Relaxed structures: MgZn2O3

The amount of N in MgZn2O3 was varied, by putting it in place of one O atom (site 2 of 3) in cells of 48, 24 and 12 atoms. In each cell the atoms and the lattice relaxed.

N substituting for O (site 2 of 3) in MgZn2O3 (Cmc21), 4.17% N, spin-polarized, relaxed in PBE:
48
Lattice="-6.6074 -0.0076 5.2286 -6.6099 0.0073 -5.2318 4.9562 -8.5415 0.0133" pbc="T T T"
O -3.316 -7.572 -3.209
O -0.013 -7.587 -3.21
O -1.656 -4.755 -3.225
O -4.958 -4.742 -3.231
O -6.614 -1.888 -3.247
O -3.305 -1.887 -3.249
Mg -4.96 -6.634 -2.654
Mg -1.659 -6.653 -2.618
Zn -6.615 -3.786 -2.616
Zn -3.301 -3.785 -2.618
Zn -8.259 -0.937 -2.603
Zn -4.96 -0.949 -2.616
O -8.278 -6.656 -0.618
O -1.636 -6.658 -0.619
O 1.653 -6.646 -0.633
O -9.911 -3.787 -0.619
O -6.614 -3.764 -0.609
O -3.294 -3.76 -0.609
O -0.005 -3.794 -0.617
O -11.582 -0.982 -0.604
O -8.247 -0.974 -0.604
O -4.951 -0.96 -0.608
O -1.654 -0.96 -0.605
N -4.958 -6.648 -0.503
Zn -6.591 -7.6 -0.004
Zn -3.325 -7.593 0.001
Zn 0.005 -7.597 0.004
Zn 3.3 -7.598 0.006
Zn -1.66 -4.755 -0.009
Zn -8.254 -4.75 -0.011
Zn -4.953 -4.75 -0.04
Zn 1.653 -4.74 -0.016
Mg -9.912 -1.882 -0.021
Mg -6.602 -1.878 -0.006
Mg -3.303 -1.874 -0.005
Mg -0.01 -1.895 -0.013
O -3.29 -7.595 2.023
O 0.008 -7.582 2.021
O -4.954 -4.754 1.99
O -1.65 -4.764 2.006
O -6.604 -1.897 1.992
O -3.303 -1.891 1.994
Mg -4.956 -6.665 2.586
Mg -1.647 -6.66 2.615
Zn -6.613 -3.801 2.601
Zn -3.297 -3.797 2.603
Zn -8.26 -0.954 2.617
Zn -4.956 -0.947 2.629

N substituting for O (site 2 of 3) in MgZn2O3 (Cmc21), 8.33% N, spin-polarized, relaxed in PBE:
24
Lattice="-3.2922 -0.0115 5.2257 -3.2965 0.0103 -5.2284 -1.6488 -8.5796 0.0171" pbc="T T T"
O -4.942 -4.764 -3.22
O -3.296 -1.892 -3.239
Mg -4.945 -6.677 -2.632
Zn -3.292 -3.795 -2.62
Zn -4.942 -0.943 -2.601
O -4.944 -6.692 -0.616
O -6.586 -3.782 -0.609
O -3.297 -3.788 -0.61
O -4.93 -0.975 -0.599
O -1.66 -0.978 -0.597
N -1.649 -6.671 -0.535
Zn -6.622 -7.639 -0.001
Zn -3.264 -7.641 -0.004
Zn -4.942 -4.771 -0.028
Zn -1.645 -4.789 -0.031
Mg -6.588 -1.888 -0.012
Mg -3.296 -1.901 0.003
O -6.581 -7.631 2.024
O -3.304 -7.629 2.022
O -4.941 -4.774 1.987
O -3.294 -1.907 2
Mg -4.944 -6.671 2.57
Zn -3.298 -3.811 2.611
Zn -4.942 -0.954 2.627

N substituting for O (site 2 of 3) in MgZn2O3 (Cmc21), 16.7% N, spin-polarized, relaxed in PBE:
12
Lattice="3.2524 0 0 0 -0.0014 5.2604 1.6262 -8.6346 0.0022" pbc="T T T"
Mg 3.252 -1.914 0.019
O 3.252 -7.699 2
O 1.626 -4.789 2.003
O 3.252 -1.92 2.014
Mg 1.626 -6.709 2.548
Zn 3.252 -3.82 2.639
Zn 1.626 -0.948 2.659
N 1.626 -6.707 4.666
O 3.252 -3.797 4.653
O 1.626 -0.981 4.662
Zn 3.252 -7.699 5.233
Zn 1.626 -4.835 5.223
